Relaxed structures: CdZn2Te3

In CdZn2Te3, one Zn atom in 8 (site 1 of 2) was replaced by Cu, In or Au. All runs used one cell of 24 atoms, in which the atoms and the lattice relaxed.

CdZn2Te3 (P3m1), relaxed in r2SCAN+rVV10:
{"group": "P3m1", "cell": {"a": 4.392, "c": 10.843}, "sites": [["Cd", "1c", "2/3", "1/3", 0.8379], ["Te", "1a", 0, 0, 0.4161], ["Te", "1b", "1/3", "2/3", 0.7345], ["Te", "1c", "2/3", "1/3", 0.0963], ["Zn", "1a", 0, 0, 0.1731], ["Zn", "1b", "1/3", "2/3", 0.4921]]}

Cu substituting for Zn (site 1 of 2) in CdZn2Te3 (P3m1), 1 in 8, relaxed in r2SCAN:
{"group": "P3m1", "cell": {"a": 8.772, "c": 10.915}, "sites": [["Cd", "1c", "2/3", "1/3", 0.1621], ["Cd", "3d", 0.164, 0.328, 0.1609], ["Cu", "1a", 0, 0, 0.5095], ["Te", "1a", 0, 0, 0.2744], ["Te", "1b", "1/3", "2/3", 0.5837], ["Te", "1c", "2/3", "1/3", 0.9041], ["Te", "3d", 0.0014, 0.5007, 0.2667], ["Te", "3d", 0.1664, 0.3327, 0.9034], ["Te", "3d", 0.3261, 0.1631, 0.5824], ["Zn", "1b", "1/3", "2/3", 0.826], ["Zn", "3d", 0.3342, 0.1671, 0.8232], ["Zn", "3d", 0.5019, 0.0039, 0.5101]]}

Cu substituting for Zn (site 1 of 2) in CdZn2Te3 (P3m1), 1 in 8, relaxed in PBE:
{"group": "P3m1", "cell": {"a": 8.865, "c": 11.012}, "sites": [["Cd", "1c", "2/3", "1/3", 0.1625], ["Cd", "3d", 0.164, 0.3279, 0.1613], ["Cu", "1a", 0, 0, 0.5092], ["Te", "1a", 0, 0, 0.2742], ["Te", "1b", "1/3", "2/3", 0.5835], ["Te", "1c", "2/3", "1/3", 0.9044], ["Te", "3d", 0.0014, 0.5007, 0.2662], ["Te", "3d", 0.1664, 0.3327, 0.9038], ["Te", "3d", 0.3253, 0.1627, 0.5821], ["Zn", "1b", "1/3", "2/3", 0.8263], ["Zn", "3d", 0.3343, 0.1671, 0.8233], ["Zn", "3d", 0.5021, 0.0041, 0.51]]}

In substituting for Zn (site 1 of 2) in CdZn2Te3 (P3m1), 1 in 8, spin-polarized, relaxed in r2SCAN:
{"group": "P3m1", "cell": {"a": 8.947, "c": 10.996}, "sites": [["Cd", "1c", "2/3", "1/3", 0.1713], ["Cd", "3d", 0.1705, 0.3409, 0.1573], ["In", "1a", 0, 0, 0.5068], ["Te", "1a", 0, 0, 0.2408], ["Te", "1b", "1/3", "2/3", 0.5817], ["Te", "1c", "2/3", "1/3", 0.9145], ["Te", "3d", 0.0022, 0.5011, 0.2656], ["Te", "3d", 0.1678, 0.3355, 0.8999], ["Te", "3d", 0.3582, 0.1791, 0.5912], ["Zn", "1b", "1/3", "2/3", 0.8233], ["Zn", "3d", 0.0024, 0.5012, 0.5065], ["Zn", "3d", 0.3382, 0.1691, 0.8333]]}

In substituting for Zn (site 1 of 2) in CdZn2Te3 (P3m1), 1 in 8, spin-polarized, relaxed in PBE:
{"group": "P3m1", "cell": {"a": 9.054, "c": 11.073}, "sites": [["Cd", "1c", "2/3", "1/3", 0.1697], ["Cd", "3d", 0.17, 0.3399, 0.1581], ["In", "1a", 0, 0, 0.5085], ["Te", "1a", 0, 0, 0.2435], ["Te", "1b", "1/3", "2/3", 0.5823], ["Te", "1c", "2/3", "1/3", 0.9125], ["Te", "3d", 0.0017, 0.5009, 0.264], ["Te", "3d", 0.1676, 0.3351, 0.9002], ["Te", "3d", 0.357, 0.1785, 0.5903], ["Zn", "1b", "1/3", "2/3", 0.8257], ["Zn", "3d", 0.0032, 0.5016, 0.5055], ["Zn", "3d", 0.3373, 0.1687, 0.8345]]}

Au substituting for Zn (site 1 of 2) in CdZn2Te3 (P3m1), 1 in 8, relaxed in r2SCAN:
{"group": "P3m1", "cell": {"a": 8.821, "c": 10.962}, "sites": [["Au", "1a", 0, 0, 0.511], ["Cd", "1c", "2/3", "1/3", 0.1674], ["Cd", "3d", 0.166, 0.332, 0.1586], ["Te", "1a", 0, 0, 0.2617], ["Te", "1b", "1/3", "2/3", 0.5828], ["Te", "1c", "2/3", "1/3", 0.91], ["Te", "3d", 0.0026, 0.5013, 0.2663], ["Te", "3d", 0.1669, 0.3339, 0.9014], ["Te", "3d", 0.3392, 0.1696, 0.5865], ["Zn", "1b", "1/3", "2/3", 0.8243], ["Zn", "3d", 0.3366, 0.1683, 0.8268], ["Zn", "3d", 0.5006, 0.0011, 0.508]]}

Au substituting for Zn (site 1 of 2) in CdZn2Te3 (P3m1), 1 in 8, relaxed in PBE:
{"group": "P3m1", "cell": {"a": 8.917, "c": 11.061}, "sites": [["Au", "1a", 0, 0, 0.5097], ["Cd", "1c", "2/3", "1/3", 0.1676], ["Cd", "3d", 0.166, 0.332, 0.1591], ["Te", "1a", 0, 0, 0.2614], ["Te", "1b", "1/3", "2/3", 0.5825], ["Te", "1c", "2/3", "1/3", 0.9101], ["Te", "3d", 0.0025, 0.5013, 0.2657], ["Te", "3d", 0.167, 0.3339, 0.9019], ["Te", "3d", 0.3381, 0.1691, 0.5863], ["Zn", "1b", "1/3", "2/3", 0.8245], ["Zn", "3d", 0.3365, 0.1683, 0.827], ["Zn", "3d", 0.5008, 0.0015, 0.508]]}

Au substituting for Zn (site 1 of 2) in CdZn2Te3 (P3m1), 1 in 8, relaxed in r2SCAN+rVV10:
{"group": "P3m1", "cell": {"a": 8.763, "c": 10.913}, "sites": [["Au", "1a", 0, 0, 0.5114], ["Cd", "1c", "2/3", "1/3", 0.1675], ["Cd", "3d", 0.1659, 0.3318, 0.1577], ["Te", "1a", 0, 0, 0.2625], ["Te", "1b", "1/3", "2/3", 0.5829], ["Te", "1c", "2/3", "1/3", 0.9106], ["Te", "3d", 0.003, 0.5015, 0.2667], ["Te", "3d", 0.1669, 0.3338, 0.9011], ["Te", "3d", 0.3396, 0.1698, 0.5867], ["Zn", "1b", "1/3", "2/3", 0.8242], ["Zn", "3d", 0.337, 0.1685, 0.8269], ["Zn", "3d", 0.5004, 0.0009, 0.5079]]}
